Crystal record: Sr3Sc2Au2O5Se2 (I4/mmm)

Sr3Sc2Au2O5Se2 was modelled from Sr3Sc2Cu2O5Se2 (I4/mmm) by replacing Cu by Au.

Method
r2SCAN: meta-GGA DFT (our DFT code), gave the structure
HSE06: hybrid DFT (our DFT code), at the r2SCAN geometry
PBEsol: plane-wave DFT (our DFT code), relaxed for itself

Computing times, on virtual CPUs of a shared AMD EPYC server
Method | k-points | One run
r2SCAN (our DFT code) | 6×6×6 | 78 s on 1 CPU
PBEsol (our DFT code) | 6×6×6 | 47 s on 1 CPU
r2SCAN+D3(BJ) (our DFT code) | 6×6×6 | 49 s on 1 CPU
TASK (VASP) | 6×6×6 | not given
HSE06 (our DFT code) | 3×3×3 | 43 s on 2 CPUs
DD-RSH-CAM (VASP) | 3×3×3 | not given
One run is the wall time to compute the 14-atom cell from scratch, at fixed geometry with those k-points, plus any analysis of its bands, orbitals and charges, which differs between methods. One run of DD-RSH-CAM (VASP) leaves out the run for its permittivity.

A machine-learned potential finds that this structure, once disturbed, distorts and gains at least 52 meV per atom.

Structure
The crystal is tetragonal, I4/mmm (No. 139), with a = 4.127 Å, c = 28.003 Å. Its sites are O 2b (0, 0, 1/2), 8g (0, 1/2, 0.0791); Sc 4e (0, 0, 0.4298); Au 4d (0, 1/2, 1/4); Se 4e (0, 0, 0.3173); Sr 2a (0, 0, 0), 4e (0, 0, 0.1333). Sc has 5 O at 1.96 to 2.08 and 1 Se at 3.15 Å.

Properties
Band gap (eV): r2SCAN gives 0.85, HSE06 gives 1.44, PBEsol gives 0.49
Formation energy (eV/atom): r2SCAN gives −2.541, PBEsol gives −2.370
Volume per atom (Å³): r2SCAN gives 17.03, PBEsol gives 16.54
Harmonic-mean electron mass (m_e): r2SCAN gives 0.390, PBEsol gives 0.279
Harmonic-mean hole mass (m_e): r2SCAN gives 0.79, PBEsol gives 0.58

In r2SCAN the gap is direct; the valence edge is mainly Se p and Au d. The hybrid DD-RSH-CAM in the program VASP disagrees on the band gap, giving 2.14 eV.

Stability
At 0 K, r2SCAN finds it unstable, with imaginary vibration at the zone centre (down to 71i cm⁻¹).